Y2Sc4AsS5 (P1)

Y2Sc4AsS5 was derived from Sc6AsS5 (C2/m) by replacing 33.3% of the Sc by Y in an ordered pattern.

The geometry is from r2SCAN (500 eV cutoff). Values from the hybrid HSE06 and PBEsol follow a separate relaxation.

Computing times, on virtual CPUs of a shared AMD EPYC server
Method | k-points | One run
r2SCAN | 6×6×6 | 4.2 min on 1 CPU
PBEsol | 6×6×6 | 2.2 min on 1 CPU
r2SCAN+SOC | 6×6×6 | 96 s on 8 CPUs
HSE06 | 6×6×6 | 1.8 min on 8 CPUs
HISS | 6×6×6 | 2.1 min on 8 CPUs
One run is the wall time to compute the 12-atom cell from scratch, at fixed geometry with those k-points, plus any analysis of its bands, orbitals and charges, which differs between methods.

The formation energy's elemental references include the S8 molecule. HSE06 tends to make a metal's bands too wide and its moments too large, so a GGA is often nearer to measurement. The density of states is a broadened average over interpolated bands, and can be 20% or more from the value at the Fermi level itself.

data_Y2Sc4AsS5
_symmetry_space_group_name_H-M 'P1'
_symmetry_Int_Tables_number 1
_cell_length_a 6.581
_cell_length_b 6.582
_cell_length_c 6.582
_cell_angle_alpha 60.04
_cell_angle_beta 80.31
_cell_angle_gamma 70.53
loop_
_atom_site_label
_atom_site_fract_x
_atom_site_fract_y
_atom_site_fract_z
S1 0.4999 0.5079 0.0097
S2 0.0001 0.3327 0.3341
S3 0.9984 0.6844 0.6572
S4 0.5014 0.1575 0.6579
S5 0.4985 0.8352 0.3325
Sc1 0.7453 0.7501 0.9987
Y1 0.2523 0.2556 0.9944
Sc2 0.748 0.0863 0.3291
Sc3 0.2523 0.9134 0.6684
Sc4 0.2545 0.5778 0.3393
Y2 0.7475 0.4179 0.6695
As1 0.0017 0.9813 0.0093

Formation energy (eV/atom): r2SCAN gives −2.103, HSE06 gives −2.010, PBEsol gives −1.954
Volume per atom (Å³): r2SCAN gives 19.41, HSE06 gives 19.16, PBEsol gives 18.71
Bulk modulus (GPa): r2SCAN gives 98, PBEsol gives 102
Density of states within 0.4 eV of E_F (states/eV per atom): r2SCAN gives 0.48, HSE06 gives 0.38, PBEsol gives 0.46

It has no band gap in r2SCAN, and the states at the Fermi level are mainly Sc d and Y d. It has none in HSE06 or HISS either.

At 0 K, PBEsol finds no imaginary vibration at the zone centre. Its r2SCAN energy of mixing from Sc6AsS5 and Y6AsS5 in the C2/m structure is +21 meV/atom.